Crystal record: Ba2Zn3 (P-3m1)

This crystal was modelled from Sr2Zn3 (P-3m1) by replacing Sr by Ba.

Method
Structure relaxed by r2SCAN in our DFT code. Relaxed separately: PBEsol (our DFT code).

Computing times, on virtual CPUs of a shared AMD EPYC server
Method | k-points | One run
r2SCAN (our DFT code) | 10×10×4 | 44 s on 1 CPU
PBEsol (our DFT code) | 10×10×4 | 25 s on 1 CPU
rSCAN (GPAW) | 10×10×4 | not given
mTASK (VASP) | 10×10×4 | not given
HSE06 (our DFT code) | 8×8×3 | 30 s on 4 CPUs
HSEsol+SOC (our DFT code) | 8×8×3 | 85 s on 12 CPUs
One run is the wall time to compute the 5-atom cell from scratch, at fixed geometry with those k-points, plus any analysis of its bands, orbitals and charges, which differs between methods.

The plasma energy is the unscreened one, from the bands' slopes on the Fermi surface, which was sampled on a fine grid of its own, and not on the k-mesh. It is not the plasmon's energy, which is shifted by transitions between bands. Among metals that have been measured, Drude fits to optical data mostly come within 10% of such values for simple and noble metals. They are up to about 40% lower for transition metals and their compounds, and lower still for strongly correlated ones. The mean over directions is a root mean square, and can be far from the value in any one direction: here the values in the basal plane and along c differ by a factor of up to 1.6. The resistivity is only the part that phonons cause in a perfect, ordered crystal, by the Boltzmann equation with harmonic phonons and no thermal expansion. In tests, half of 74 compounds measured 1.1 to 2 times r2SCAN's value, or 1.2 to 2.1 times PBEsol's, in part from their defects. A quarter measured more, carbides often several times as much, and a few about a third less than was computed. The mean over directions is the inverse of the mean conductivity, and is near a polycrystal's value.

Structure
The crystal is trigonal (P-3m1). Its primitive cell in extended XYZ format, in Å:
5
Lattice="4.3717 0 0 -2.1859 3.786 0 0 0 9.8901" pbc="T T T"
Zn 0 0 0
Zn 0 2.524 9.386
Zn 2.186 1.262 0.504
Ba 0 2.524 2.89
Ba 2.186 1.262 7.001

Properties
Property | r2SCAN | PBEsol
Formation energy (eV/atom) | −0.181 | −0.152
Volume per atom (Å³) | 32.74 | 31.12
Resistivity from phonons at 300 K (mean over directions), in μΩ cm | 60.9 | 55.9
Drude plasma energy (mean over directions), in eV | 3.55 | 3.52

It has no band gap in r2SCAN, and the states at the Fermi level are mainly Ba d and Zn p. It has none in HSE06 or HSEsol+SOC either.

Stability
At 0 K, r2SCAN finds no imaginary vibration in a supercell of 160 atoms, though the machine-learned potential PET-OMat-S finds almost no stiffness against one strain.